Relaxed structures: WB2

In WB2, every W atom was replaced by V, Mo or Ta. Each began in the structure of WB2, and the atoms and the lattice relaxed within its symmetry.

VB2 (P63/mmc), relaxed in r2SCAN (VASP):
{"group": "P6_3/mmc", "cell": {"a": 2.934, "c": 13.353}, "sites": [["B", "2b", 0, 0, 0.25], ["B", "2d", "1/3", "2/3", 0.75], ["B", "4f", "1/3", "2/3", 0.5216], ["V", "4f", "1/3", "2/3", 0.1381]]}

TaB2 (P63/mmc), relaxed in r2SCAN (VASP):
{"group": "P6_3/mmc", "cell": {"a": 3.045, "c": 14.59}, "sites": [["B", "2b", 0, 0, 0.25], ["B", "2d", "1/3", "2/3", 0.75], ["B", "4f", "1/3", "2/3", 0.5199], ["Ta", "4f", "1/3", "2/3", 0.1348]]}

TaB2 (P63/mmc), held on the lattice of WB2, relaxed in r2SCAN (VASP):
{"group": "P6_3/mmc", "cell": {"a": 3.013, "c": 13.978}, "sites": [["B", "2b", 0, 0, 0.25], ["B", "2d", "1/3", "2/3", 0.75], ["B", "4f", "1/3", "2/3", 0.521], ["Ta", "4f", "1/3", "2/3", 0.1362]]}

TaB2 (P63/mmc), held on the lattice of WB2, relaxed in PBEsol (GPAW):
{"group": "P6_3/mmc", "cell": {"a": 3.001, "c": 13.949}, "sites": [["B", "2b", 0, 0, 0.25], ["B", "2d", "1/3", "2/3", 0.75], ["B", "4f", "1/3", "2/3", 0.5212], ["Ta", "4f", "1/3", "2/3", 0.1363]]}
